Relaxed structures: Zr4AuSnC2

One point defect at a time was put into Zr4AuSnC2: Zr vacancy (site 2 of 2); C interstitial. The perfect cell has 32 atoms. Its lattice was held, and the atoms relaxed.

Zr4AuSnC2 (P-6m2), relaxed in r2SCAN+SOC:
{"group": "P-6m2", "cell": {"a": 3.359, "c": 14.343}, "sites": [["Au", "1a", 0, 0, 0], ["C", "2i", "2/3", "1/3", 0.2438], ["Sn", "1d", "1/3", "2/3", 0.5], ["Zr", "2g", 0, 0, 0.331], ["Zr", "2h", "1/3", "2/3", 0.1541]]}

A neutral Zr vacancy (site 2 of 2) in Zr4AuSnC2 (P-6m2), 32-atom cell, relaxed in r2SCAN:
{"group": "P3m1", "cell": {"a": 6.716, "c": 14.372}, "sites": [["Au", "1b", "1/3", "2/3", 0.0017], ["Au", "3d", 0.3025, 0.1513, 0.001], ["C", "1c", "2/3", "1/3", 0.2378], ["C", "1c", "2/3", "1/3", 0.76], ["C", "3d", 0.1676, 0.3353, 0.7567], ["C", "3d", 0.1761, 0.3521, 0.2471], ["Sn", "1a", 0, 0, 0.4982], ["Sn", "3d", 0.5034, 0.0067, 0.4991], ["Zr", "1a", 0, 0, 0.8416], ["Zr", "1b", "1/3", "2/3", 0.3357], ["Zr", "1b", "1/3", "2/3", 0.6692], ["Zr", "3d", 0.0016, 0.5008, 0.8474], ["Zr", "3d", 0.0096, 0.5048, 0.1546], ["Zr", "3d", 0.3259, 0.163, 0.324], ["Zr", "3d", 0.3351, 0.1676, 0.6704]]}

A neutral Zr vacancy (site 2 of 2) in Zr4AuSnC2 (P-6m2), 32-atom cell, relaxed in PBEsol:
{"group": "P3m1", "cell": {"a": 6.64, "c": 14.293}, "sites": [["Au", "1b", "1/3", "2/3", 0.0011], ["Au", "3d", 0.2995, 0.1497, 0.002], ["C", "1c", "2/3", "1/3", 0.2383], ["C", "1c", "2/3", "1/3", 0.7596], ["C", "3d", 0.1676, 0.3353, 0.7569], ["C", "3d", 0.1752, 0.3504, 0.2463], ["Sn", "1a", 0, 0, 0.498], ["Sn", "3d", 0.5027, 0.0054, 0.4989], ["Zr", "1a", 0, 0, 0.8418], ["Zr", "1b", "1/3", "2/3", 0.335], ["Zr", "1b", "1/3", "2/3", 0.6694], ["Zr", "3d", 0.0002, 0.5001, 0.8479], ["Zr", "3d", 0.0078, 0.5039, 0.1541], ["Zr", "3d", 0.3267, 0.1634, 0.3245], ["Zr", "3d", 0.3349, 0.1675, 0.67]]}

A neutral Zr vacancy (site 2 of 2) in Zr4AuSnC2 (P-6m2), 32-atom cell, relaxed in r2SCAN+SOC:
{"group": "P3m1", "cell": {"a": 6.718, "c": 14.343}, "sites": [["Au", "1b", "1/3", "2/3", 0.0014], ["Au", "3d", 0.2997, 0.1498, 0.0013], ["C", "1c", "2/3", "1/3", 0.237], ["C", "1c", "2/3", "1/3", 0.7606], ["C", "3d", 0.1677, 0.3354, 0.7572], ["C", "3d", 0.176, 0.3521, 0.2466], ["Sn", "1a", 0, 0, 0.4981], ["Sn", "3d", 0.5033, 0.0067, 0.499], ["Zr", "1a", 0, 0, 0.842], ["Zr", "1b", "1/3", "2/3", 0.3351], ["Zr", "1b", "1/3", "2/3", 0.6697], ["Zr", "3d", 0.0014, 0.5007, 0.8487], ["Zr", "3d", 0.0093, 0.5046, 0.1533], ["Zr", "3d", 0.3259, 0.163, 0.3235], ["Zr", "3d", 0.3353, 0.1676, 0.6707]]}

A neutral C interstitial in Zr4AuSnC2 (P-6m2), 32-atom cell, relaxed in r2SCAN:
{"group": "P-6m2", "cell": {"a": 6.716, "c": 14.372}, "sites": [["Au", "1a", 0, 0, 0], ["Au", "3j", 0.5198, 0.0396, 0], ["C", "1c", "1/3", "2/3", 0], ["C", "2h", "1/3", "2/3", 0.2438], ["C", "6n", 0.3306, 0.1653, 0.2441], ["Sn", "1f", "2/3", "1/3", 0.5], ["Sn", "3k", 0.1661, 0.3321, 0.5], ["Zr", "2g", 0, 0, 0.3298], ["Zr", "2i", "2/3", "1/3", 0.1607], ["Zr", "6n", 0.0016, 0.5008, 0.3314], ["Zr", "6n", 0.1684, 0.3368, 0.1536]]}

A neutral C interstitial in Zr4AuSnC2 (P-6m2), 32-atom cell, relaxed in PBEsol:
{"group": "P-6m2", "cell": {"a": 6.64, "c": 14.293}, "sites": [["Au", "1e", "2/3", "1/3", 0], ["Au", "3j", 0.1868, 0.3736, 0], ["C", "1a", 0, 0, 0], ["C", "2g", 0, 0, 0.2437], ["C", "6n", 0.5014, 0.0028, 0.244], ["Sn", "1d", "1/3", "2/3", 0.5], ["Sn", "3k", 0.3345, 0.1673, 0.5], ["Zr", "2h", "1/3", "2/3", 0.1609], ["Zr", "2i", "2/3", "1/3", 0.3301], ["Zr", "6n", 0.1659, 0.3318, 0.3315], ["Zr", "6n", 0.3299, 0.165, 0.1536]]}

A neutral C interstitial in Zr4AuSnC2 (P-6m2), 32-atom cell, relaxed in r2SCAN+SOC:
{"group": "P-6m2", "cell": {"a": 6.718, "c": 14.343}, "sites": [["Au", "1a", 0, 0, 0], ["Au", "3j", 0.5194, 0.0388, 0], ["C", "1c", "1/3", "2/3", 0], ["C", "2h", "1/3", "2/3", 0.2437], ["C", "6n", 0.3305, 0.1653, 0.244], ["Sn", "1f", "2/3", "1/3", 0.5], ["Sn", "3k", 0.1661, 0.3322, 0.5], ["Zr", "2g", 0, 0, 0.3298], ["Zr", "2i", "2/3", "1/3", 0.1603], ["Zr", "6n", 0.0016, 0.5008, 0.3313], ["Zr", "6n", 0.1683, 0.3366, 0.1532]]}
